Relaxed structures: RbFe2As2

In RbFe2As2, one Rb atom in 5 was replaced by K, Cs or La. All runs used one cell of 25 atoms, in which the atoms and the lattice relaxed.

RbFe2As2 (I4/mmm), spin-polarized, relaxed in PBEsol (VASP):
{"group": "I4/mmm", "cell": {"a": 3.693, "c": 14.518}, "sites": [["As", "4e", 0, 0, 0.3456], ["Fe", "4d", 0, 0.5, 0.25], ["Rb", "2a", 0, 0, 0]]}

K substituting for Rb in RbFe2As2 (I4/mmm), 1 in 5, spin-polarized, relaxed in PBEsol (VASP):
{"group": "I4/m", "cell": {"a": 8.259, "c": 14.398}, "sites": [["As", "4e", 0, 0, 0.3456], ["As", "16i", 0.1005, 0.2975, 0.1534], ["Fe", "4d", 0, 0.5, 0.25], ["Fe", "16i", 0.0998, 0.7987, 0.2503], ["K", "2a", 0, 0, 0], ["Rb", "8h", 0.0988, 0.3004, 0.5]]}
